Computed properties of V4C2PS (P-6m2)

The starting structure is a calculated one from the Open Quantum Materials Database.

Method
We optimised the atoms and lattice with plane-wave PBEsol in our DFT code, keeping the symmetry. We then ran the hybrid HSE06 (our DFT code) on the result. For comparison we relaxed it with the machine-learned potential PET-OMAD-S.

Computing times, on virtual CPUs of a shared AMD EPYC server
Method | k-points | One run
PBEsol (our DFT code) | 15×15×4 | 37 s on 1 CPU
rMS-RPBEl (VASP) | 15×15×4 | not given
r2SCAN (our DFT code) | 15×15×4 | 35 s on 1 CPU
HSE06 (our DFT code) | 14×14×4 | 43 s on 8 CPUs
PET-OMAD-S | n/a | under 1 s on 1 CPU
PBEsol+DMFT (w2dynamics) | 12×12×4 | not given
One run is the wall time to compute the 8-atom cell from scratch, at fixed geometry with those k-points, plus any analysis of its bands, orbitals and charges, which differs between methods. DMFT's k-points and times are for primitive cells, which can have fewer atoms, and one run covers its bands and all the iterations of its loop.

The formation energy's elemental references include diamond-cubic C, orthorhombic P and the S8 molecule. HSE06 tends to make a metal's bands too wide and its moments too large, so a GGA is often nearer to measurement. The density of states is a broadened average over interpolated bands, and can be 20% or more from the value at the Fermi level itself.

Structure
data_V4C2PS
_symmetry_space_group_name_H-M 'P-6m2'
_symmetry_Int_Tables_number 187
_cell_length_a 3.052
_cell_length_b 3.052
_cell_length_c 10.74
_cell_angle_alpha 90
_cell_angle_beta 90
_cell_angle_gamma 120
loop_
_atom_site_label
_atom_site_fract_x
_atom_site_fract_y
_atom_site_fract_z
C1 0.3333 0.6667 0.2508
P1 0.6667 0.3333 0
S1 0 0 0.5
V1 0.6667 0.3333 0.3465
V2 0 0 0.1532

Properties
Formation energy (eV/atom): PBEsol gives −0.830, PET-OMAD-S gives −0.836
Volume per atom (Å³): PBEsol gives 10.83, PET-OMAD-S gives 10.82
Bulk modulus (GPa): PBEsol gives 233, PET-OMAD-S gives 212
Density of states at E_F (states/eV per atom): PBEsol gives 0.56, HSE06 gives 0.40
Shear modulus (GPa): PBEsol gives 143, PET-OMAD-S gives 139

It has no band gap in PBEsol, and the states at the Fermi level are mainly V d. It has none in HSE06 either. Dynamical mean-field theory (PBEsol+DMFT in w2dynamics; U = 4.9 eV and J = 0.64 eV on V d; a static U of 2 eV on P p and 3 eV on S p) describes the paramagnet at 600 K. Such results depend on U and J, and some true Mott insulators stay metals. The paramagnet is a Fermi liquid. It has a mass enhancement of 1.2 and no large unscreened d moment.

Experiment
A sample of this composition has been made, with a cell that fits P63/mmc (Rackl, 2020).

Stability
At 0 K, PBEsol finds no imaginary vibration at the zone centre.